Crystal record: VMnIrAu (Pmmm)

VMnIrAu was built from VMnIrRh (Pmmm) by replacing Rh by Au.

The geometry is from PBEsol (VASP, 500 eV cutoff) under symmetry constraints.

Computing times, on virtual CPUs of a shared AMD EPYC server
Method | k-points | One run
PBEsol (VASP) | 11×10×10 | not given
r2SCAN+rVV10 (our DFT code) | 11×10×10 | 73 s on 1 CPU
PBEsol+DMFT (w2dynamics) | 12×12×12 | not given
One run is the wall time to compute the 4-atom cell from scratch, at fixed geometry with those k-points, plus any analysis of its bands, orbitals and charges, which differs between methods. DMFT's k-points and times are for primitive cells, which can have fewer atoms, and one run covers its bands and all the iterations of its loop.

The crystal is orthorhombic (Pmmm). Its primitive cell in JSON:
{"lattice_angstrom": [[-3.7965, 0.0, 0.0], [0.0, -3.7656, 0.0], [0.0, 0.0, 3.9004]], "species": ["V", "Mn", "Au", "Ir"], "fractional": [[0.0, 0.0, 0.0], [0.0, 0.5, 0.5], [0.5, 0.0, 0.5], [0.5, 0.5, 0.0]]}

Method
PBEsol

Bulk VMnIrAu was computed with parallel spins. At its relaxed geometry under PBEsol, the lower of two antiparallel starts ends about 95 meV per magnetic atom higher, and no other order was tried. The hybrid HSE06 in our DFT code has no result, as its electronic state failed the program's own checks. The hybrid HSE12s in our DFT code has no result, as its electronic state failed the program's own checks. Dynamical mean-field theory (PBEsol+DMFT in w2dynamics; U = 6 eV and J = 0.76 eV on Mn d; U = 4.9 eV and J = 0.64 eV on V d) describes the paramagnet at 600 K. Such results depend on U and J. The paramagnet is a bad metal, in which d electrons of Mn scatter too strongly to form quasiparticles, so it has no mass enhancement. It has unscreened d moments of up to 2.6 μB.

At 0 K, PBEsol in our DFT code finds no imaginary vibration at the zone centre.